ZnCd5S2Se4 (R3)

This crystal was modelled from Cd3SSe2 (R3; itself made from CdSe by substitution) by replacing 16.7% of the Cd by Zn in an ordered pattern.

Method
r2SCAN: meta-GGA DFT (VASP), gave the structure
PBEsol: plane-wave DFT (VASP), relaxed for itself
MACE-MPA-0: machine-learned potential, relaxed for itself

Computing times, on virtual CPUs of a shared server
Method | k-points | One run
r2SCAN (VASP) | 5×5×5 | not given
r2SCAN (GPAW) | 5×5×5 | 8.8 min on 8 CPUs
PBEsol (VASP) | 5×5×5 | not given
MACE-MPA-0 | n/a | under 1 s on 1 CPU
One run is the wall time to compute the 12-atom cell from scratch, at fixed geometry with those k-points, plus any analysis of its bands, orbitals and charges, which differs between methods.

The formation energy's elemental references include the S8 molecule.

Structure
The crystal is trigonal (R3). Its primitive cell in POSCAR format:
ZnCd5S2Se4
1.0
0 4.23 -6.8641
3.6633 -2.115 -6.8641
-3.6633 -2.115 -6.8641
S Se Zn Cd
2 4 1 5
Direct
0.9528 0.9528 0.9528
0.6211 0.6211 0.6211
0.7985 0.1035 0.4794
0.2978 0.2978 0.2978
0.1035 0.4794 0.7985
0.4794 0.7985 0.1035
0.8385 0.8385 0.8385
0.9801 0.3326 0.6809
0.17 0.17 0.17
0.3326 0.6809 0.9801
0.4966 0.4966 0.4966
0.6809 0.9801 0.3326

Zn has 1 S at 2.35 and 3 Se at 2.46 Å.

Properties
Property | r2SCAN | PBEsol | MACE-MPA-0
Band gap (eV) | 1.33 | 0.78 | n/a
Formation energy (eV/atom) | −0.781 | −0.595 | −0.655
Volume per atom (Å³) | 26.59 | 25.98 | 27.71
Bulk modulus (GPa) | n/a | n/a | 45
Harmonic-mean electron mass (m_e) | 0.120 | 0.079 | n/a
Harmonic-mean hole mass (m_e) | 0.31 | 0.21 | n/a

In r2SCAN the gap is direct; the conduction edge is mainly Cd s and Se s.

Stability
At 0 K, MACE-MPA-0 finds no imaginary vibration at the zone centre.